Monoclinic RbKVF6 from first principles

The starting structure is that of K2MnF6 (P63mc), with Mn replaced by V, and the K on one of its sites replaced by Rb.

VASP relaxed the atoms and the lattice in PBE+U, with PBE PAW potentials (F, K_sv, V_pv, Rb_sv), a 520 eV cutoff, Gaussian smearing of 0.05 eV, U = 3.25 eV on V d and 4×4×3 k-points along the computed cell's own vectors. r2SCAN was run once at that geometry, with no U, from the same starting spins. The spins are collinear and spin–orbit coupling is left out, so no moment has an orbital part. An atom's moment is the part within a sphere round it, so the atoms' moments needn't add up to the cell's. In a test, such moments on V to Ni lay typically 0.2 to 0.4 μB from measured ordered moments. In a test, a search of spin orders like the one below ended with antiparallel spins for three in four known antiferromagnets, and with parallel ones for seven in eight ferromagnets.

Computing times, on virtual CPUs of a shared server
Method | k-points | Work | Runs | Total CPU time
PBE+U (VASP) | 4×4×3 | 1 cell of 18 atoms, relaxed | 19 | 22 h
r2SCAN (VASP) | 4×4×3 | 1 cell of 18 atoms, fixed geometry | 1 | 2.4 h
A total includes any relaxation, mostly from another method's geometry, and further runs for band edges, spin states, other properties or references, whose cells and meshes can differ.

The relaxed crystal lies within 0.1 Å of the higher symmetry Cmc21. In a test of crystals so near a higher symmetry, about one in twenty had stopped over 1 meV per atom short of its minimum. The PBE+U formation energy is against the pure elements, each relaxed by the same method but with no U on V. It includes the fitted corrections of Wang et al. (2021) that the Materials Project uses: −0.462 eV for each F and −1.700 eV for each V. In a test on known compounds, such values lay typically 0.05 eV per atom from measured enthalpies, and over 0.18 in one case of ten. It doesn't show whether the crystal is stable against other compounds.

The crystal is monoclinic, P21 (No. 4), with a = 5.949 Å, b = 9.801 Å, c = 6.049 Å, β = 119.4°. These and the sites are of the conventional cell, and the computed one has 18 atoms.

Element | Site | Position | Spin moment in PBE+U (μB) | Spin moment in r2SCAN (μB)
F | 2a | 0.0230, 0.3570, 0.9835 | −0.01 | −0.01
F | 2a | 0.5414, 0.8568, 0.0164 | −0.01 | 0.00
F | 2a | 0.0229, 0.3551, 0.5480 | 0.01 | 0.01
F | 2a | 0.3181, 0.1332, 0.6924 | −0.01 | −0.01
F | 2a | 0.1302, 0.6337, 0.3078 | 0.00 | 0.00
F | 2a | 0.3222, 0.1389, 0.1483 | 0.01 | 0.01
K | 2a | 0.4978, 0.4133, 0.4946 | 0.00 | 0.00
V | 2a | 0.1689, 0.2417, 0.8409 | 0.98 | 0.96
Rb | 2a | 0.8367, 0.1282, 0.1766 | 0.00 | 0.00

Net spin moment of the 18-atom cell: PBE+U gives 2.00 μB, r2SCAN gives 2.00 μB
Formation energy: PBE+U gives −3.170 eV/atom
Volume: PBE+U gives 17.07 Å³ per atom

In PBE+U the state given has parallel spins, and a gap at the computed k-points. Its spins started with sizes of 3 μB on V. The crystal was first relaxed from a start with parallel spins, and one other pattern of signs was then tried at that geometry. The first state was taken further. The other had antiparallel spins that cancel, and lay within 1 meV per atom of V of it, above or below. So small a difference leaves the true order open. While the symmetry was kept, the lowest of these states had partly filled d levels and no gap. So it was relaxed again with no symmetry, which lets the d orbitals fill otherwise. That lowered it by 58 meV per atom, and gave the structure and values here. The orders weren't compared again. Any distortions of under 0.02 Å were then averaged out. The crystal started in the space group P63mc and ended in P21. That change may belong to this one state at 0 K, and need not be seen in a sample.